Relaxed structures: PdCuZn2

One point defect at a time was put into PdCuZn2: Zn-on-Cu antisite; Pd-on-Zn antisite. The perfect cell has 32 atoms. Its lattice was held, and the atoms relaxed.

PdCuZn2 (Fm-3m), relaxed in PBEsol:
{"group": "Fm-3m", "cell": {"a": 5.944}, "sites": [["Cu", "4b", 0, 0, 0.5], ["Pd", "4a", 0, 0, 0], ["Zn", "8c", 0.25, 0.25, 0.25]]}

PdCuZn2 (Fm-3m), relaxed in r2SCAN+rVV10+SOC:
{"group": "Fm-3m", "cell": {"a": 5.944}, "sites": [["Cu", "4b", 0, 0, 0.5], ["Pd", "4a", 0, 0, 0], ["Zn", "8c", 0.25, 0.25, 0.25]]}

A neutral Zn-on-Cu antisite in PdCuZn2 (Fm-3m), 32-atom cell, relaxed in r2SCAN:
{"group": "Fm-3m", "cell": {"a": 11.941}, "sites": [["Cu", "4a", 0, 0, 0], ["Cu", "24d", 0, 0.25, 0.25], ["Pd", "8c", 0.25, 0.25, 0.25], ["Pd", "24e", 0, 0, 0.2514], ["Zn", "4b", 0, 0, 0.5], ["Zn", "32f", 0.1245, 0.1245, 0.1245], ["Zn", "32f", 0.127, 0.127, 0.373]]}

A neutral Zn-on-Cu antisite in PdCuZn2 (Fm-3m), 32-atom cell, relaxed in PBEsol:
{"group": "Fm-3m", "cell": {"a": 11.888}, "sites": [["Cu", "4a", 0, 0, 0], ["Cu", "24d", 0, 0.25, 0.25], ["Pd", "8c", 0.25, 0.25, 0.25], ["Pd", "24e", 0, 0, 0.2512], ["Zn", "4b", 0, 0, 0.5], ["Zn", "32f", 0.1246, 0.1246, 0.1246], ["Zn", "32f", 0.1269, 0.1269, 0.3731]]}

A neutral Zn-on-Cu antisite in PdCuZn2 (Fm-3m), 32-atom cell, relaxed in r2SCAN+rVV10+SOC:
{"group": "Fm-3m", "cell": {"a": 11.889}, "sites": [["Cu", "4a", 0, 0, 0], ["Cu", "24d", 0, 0.25, 0.25], ["Pd", "8c", 0.25, 0.25, 0.25], ["Pd", "24e", 0, 0, 0.2513], ["Zn", "4b", 0, 0, 0.5], ["Zn", "32f", 0.1246, 0.1246, 0.1246], ["Zn", "32f", 0.1269, 0.1269, 0.3731]]}

A neutral Pd-on-Zn antisite in PdCuZn2 (Fm-3m), 32-atom cell, relaxed in r2SCAN:
{"group": "F-43m", "cell": {"a": 11.941}, "sites": [["Cu", "16e", 0.1243, 0.1243, 0.3757], ["Cu", "16e", 0.1269, 0.1269, 0.8731], ["Pd", "4a", 0, 0, 0], ["Pd", "16e", 0.123, 0.123, 0.623], ["Pd", "16e", 0.1303, 0.1303, 0.1303], ["Zn", "4b", 0, 0, 0.5], ["Zn", "4c", 0.25, 0.25, 0.25], ["Zn", "4d", 0.25, 0.25, 0.75], ["Zn", "24f", 0, 0, 0.2438], ["Zn", "24g", 0.0024, 0.25, 0.75]]}

A neutral Pd-on-Zn antisite in PdCuZn2 (Fm-3m), 32-atom cell, relaxed in PBEsol:
{"group": "F-43m", "cell": {"a": 11.888}, "sites": [["Cu", "16e", 0.1243, 0.1243, 0.3757], ["Cu", "16e", 0.1269, 0.1269, 0.8731], ["Pd", "4a", 0, 0, 0], ["Pd", "16e", 0.123, 0.123, 0.623], ["Pd", "16e", 0.1301, 0.1301, 0.1301], ["Zn", "4b", 0, 0, 0.5], ["Zn", "4c", 0.25, 0.25, 0.25], ["Zn", "4d", 0.25, 0.25, 0.75], ["Zn", "24f", 0, 0, 0.2438], ["Zn", "24g", 0.0023, 0.25, 0.75]]}

A neutral Pd-on-Zn antisite in PdCuZn2 (Fm-3m), 32-atom cell, relaxed in r2SCAN+rVV10+SOC:
{"group": "F-43m", "cell": {"a": 11.889}, "sites": [["Cu", "16e", 0.1242, 0.1242, 0.3758], ["Cu", "16e", 0.1269, 0.1269, 0.8731], ["Pd", "4a", 0, 0, 0], ["Pd", "16e", 0.1231, 0.1231, 0.6231], ["Pd", "16e", 0.1302, 0.1302, 0.1302], ["Zn", "4b", 0, 0, 0.5], ["Zn", "4c", 0.25, 0.25, 0.25], ["Zn", "4d", 0.25, 0.25, 0.75], ["Zn", "24f", 0, 0, 0.2441], ["Zn", "24g", 0.0023, 0.25, 0.75]]}
